Relaxed structures: NbWCN

In strained NbWCN, one W atom in 8 was replaced by Zr or Hf. All runs used one cell of 32 atoms, in which the atoms and the lattice normal to the strained plane relaxed.

NbWCN (Pmm2), under -4.5% of biaxial strain in the (010) plane (on the ordered crystal's own axes), relaxed in PBEsol:
{"group": "Pmm2", "cell": {"a": 2.711, "b": 3.018, "c": 4.848}, "sites": [["C", "1a", 0, 0, 0.1733], ["N", "1b", 0, 0.5, 0.6562], ["Nb", "1d", 0.5, 0.5, 0.0028], ["W", "1c", 0.5, 0, 0.501]]}

NbWCN (Pmm2), under -4.5% of biaxial strain in the (010) plane (on the ordered crystal's own axes), relaxed in r2SCAN:
{"group": "Pmm2", "cell": {"a": 2.711, "b": 3.046, "c": 4.848}, "sites": [["C", "1a", 0, 0, 0.1738], ["N", "1b", 0, 0.5, 0.6556], ["Nb", "1d", 0.5, 0.5, 0.0031], ["W", "1c", 0.5, 0, 0.5009]]}

Zr substituting for W in NbWCN (Pmm2), under -4.5% of biaxial strain in the (010) plane (on the ordered crystal's own axes), 1 in 8, relaxed in PBEsol:
{"group": "Fmm2", "cell": {"a": 10.845, "b": 12.201, "c": 9.696}, "sites": [["C", "8d", 0.1238, 0, 0.039], ["C", "8d", 0.1295, 0, 0.5435], ["C", "16e", 0.1249, 0.2495, 0.5378], ["N", "16e", 0.1248, 0.1247, 0.798], ["N", "16e", 0.1287, 0.1294, 0.2964], ["Nb", "8c", 0, 0.1249, 0.6233], ["Nb", "8c", 0, 0.1276, 0.1217], ["Nb", "16e", 0.2499, 0.1251, 0.1236], ["W", "4a", 0, 0, 0.8747], ["W", "8b", 0.25, 0.25, 0.3737], ["W", "8c", 0, 0.2487, 0.8734], ["W", "8d", 0.2496, 0, 0.8748], ["Zr", "4a", 0, 0, 0.3699]]}

Zr substituting for W in NbWCN (Pmm2), under -4.5% of biaxial strain in the (010) plane (on the ordered crystal's own axes), 1 in 8, relaxed in r2SCAN:
{"group": "Fmm2", "cell": {"a": 10.845, "b": 12.32, "c": 9.696}, "sites": [["C", "8d", 0.1236, 0, 0.0391], ["C", "8d", 0.1297, 0, 0.5435], ["C", "16e", 0.125, 0.2494, 0.5376], ["N", "16e", 0.1249, 0.1248, 0.7984], ["N", "16e", 0.1287, 0.1294, 0.2966], ["Nb", "8c", 0, 0.125, 0.6233], ["Nb", "8c", 0, 0.1279, 0.1212], ["Nb", "16e", 0.25, 0.125, 0.1234], ["W", "4a", 0, 0, 0.8748], ["W", "8b", 0.25, 0.25, 0.3736], ["W", "8c", 0, 0.2488, 0.8735], ["W", "8d", 0.2494, 0, 0.875], ["Zr", "4a", 0, 0, 0.3697]]}

Hf substituting for W in NbWCN (Pmm2), under -4.5% of biaxial strain in the (010) plane (on the ordered crystal's own axes), 1 in 8, relaxed in PBEsol:
{"group": "Fmm2", "cell": {"a": 10.845, "b": 12.179, "c": 9.696}, "sites": [["C", "8d", 0.1239, 0, 0.0388], ["C", "8d", 0.1291, 0, 0.5428], ["C", "16e", 0.125, 0.2496, 0.5378], ["Hf", "4a", 0, 0, 0.3708], ["N", "16e", 0.1248, 0.1248, 0.7979], ["N", "16e", 0.1282, 0.1282, 0.2966], ["Nb", "8c", 0, 0.1251, 0.6234], ["Nb", "8c", 0, 0.1271, 0.1219], ["Nb", "16e", 0.25, 0.125, 0.1236], ["W", "4a", 0, 0, 0.8746], ["W", "8b", 0.25, 0.25, 0.3736], ["W", "8c", 0, 0.2491, 0.8737], ["W", "8d", 0.2497, 0, 0.8747]]}

Hf substituting for W in NbWCN (Pmm2), under -4.5% of biaxial strain in the (010) plane (on the ordered crystal's own axes), 1 in 8, relaxed in r2SCAN:
{"group": "Fmm2", "cell": {"a": 10.845, "b": 12.294, "c": 9.696}, "sites": [["C", "8d", 0.1238, 0, 0.0388], ["C", "8d", 0.1292, 0, 0.5427], ["C", "16e", 0.125, 0.2495, 0.5376], ["Hf", "4a", 0, 0, 0.3707], ["N", "16e", 0.1248, 0.1248, 0.7983], ["N", "16e", 0.1282, 0.128, 0.2968], ["Nb", "8c", 0, 0.1252, 0.6234], ["Nb", "8c", 0, 0.1274, 0.1214], ["Nb", "16e", 0.25, 0.1249, 0.1234], ["W", "4a", 0, 0, 0.8747], ["W", "8b", 0.25, 0.25, 0.3736], ["W", "8c", 0, 0.2492, 0.8737], ["W", "8d", 0.2495, 0, 0.8749]]}
